Relaxed structures: NiCo2S4

A uniaxial stress strained NiCo2S4 along [110]. Positive strain is tensile. Indices refer to the conventional cell of the ordered crystal (Fd-3m). The atoms and the rest of the lattice relaxed, so that the only stress is the imposed one.

NiCo2S4 (Fd-3m), relaxed in PBEsol (Quantum ESPRESSO):
{"group": "Fd-3m", "origin": 2, "cell": {"a": 9.193}, "sites": [["Co", "16c", 0, 0, 0], ["Ni", "8b", 0.125, 0.125, 0.625], ["S", "32e", 0.0091, 0.0091, 0.2409]]}

NiCo2S4 (Fd-3m), -0.8% uniaxial strain along [110], relaxed in PBEsol (Quantum ESPRESSO):
{"group": "Imma", "cell": {"a": 6.449, "b": 6.522, "c": 9.213}, "sites": [["Co", "4b", 0, 0, 0.5], ["Co", "4d", 0.25, 0.25, 0.75], ["Ni", "4e", 0, 0.25, 0.1262], ["S", "8h", 0, 0.0174, 0.7404], ["S", "8i", 0.2322, 0.25, 0.5095]]}

NiCo2S4 (Fd-3m), +0.8% uniaxial strain along [110], relaxed in PBEsol (Quantum ESPRESSO):
{"group": "Imma", "cell": {"a": 6.48, "b": 6.553, "c": 9.173}, "sites": [["Co", "4b", 0, 0, 0.5], ["Co", "4c", 0.25, 0.25, 0.25], ["Ni", "4e", 0, 0.25, 0.8738], ["S", "8h", 0, 0.0186, 0.2587], ["S", "8i", 0.231, 0.25, 0.4915]]}

NiCo2S4 (Fd-3m), +1.6% uniaxial strain along [110], relaxed in PBEsol (Quantum ESPRESSO):
{"group": "Imma", "cell": {"a": 6.459, "b": 6.605, "c": 9.155}, "sites": [["Co", "4b", 0, 0, 0.5], ["Co", "4d", 0.25, 0.25, 0.75], ["Ni", "4e", 0, 0.25, 0.1274], ["S", "8h", 0, 0.019, 0.7417], ["S", "8i", 0.2303, 0.25, 0.508]]}

NiCo2S4 (Fd-3m), +1.6% uniaxial strain along [110], other dimensions held, relaxed in PBEsol (Quantum ESPRESSO):
{"group": "Imma", "cell": {"a": 6.501, "b": 6.605, "c": 9.194}, "sites": [["Co", "4b", 0, 0, 0.5], ["Co", "4c", 0.25, 0.25, 0.25], ["Ni", "4e", 0, 0.25, 0.8734], ["S", "8h", 0, 0.0193, 0.2584], ["S", "8i", 0.2302, 0.25, 0.4917]]}
